Relaxed structures: SnS2

Sheets with different numbers of (0001) layers were taken from layered SnS2, stacked as in the bulk. Each sheet stands free in vacuum, and its atoms and in-plane lattice relaxed.

A sheet of SnS2 (P63mc), 4 layers, relaxed in PBE+D3(BJ) (GPAW):
12
Lattice="3.6602 0 0 -1.8301 3.1698 0 0 0 33.4193" pbc="T T F"
S 0 0 6.459
Sn 1.83 1.057 7.941
S 0 2.113 9.421
S 0 0 12.31
Sn 0 2.113 13.79
S 1.83 1.057 15.268
S 0 0 18.152
Sn 1.83 1.057 19.633
S 0 2.113 21.111
S 0 0 23.998
Sn 0 2.113 25.479
S 1.83 1.057 26.96
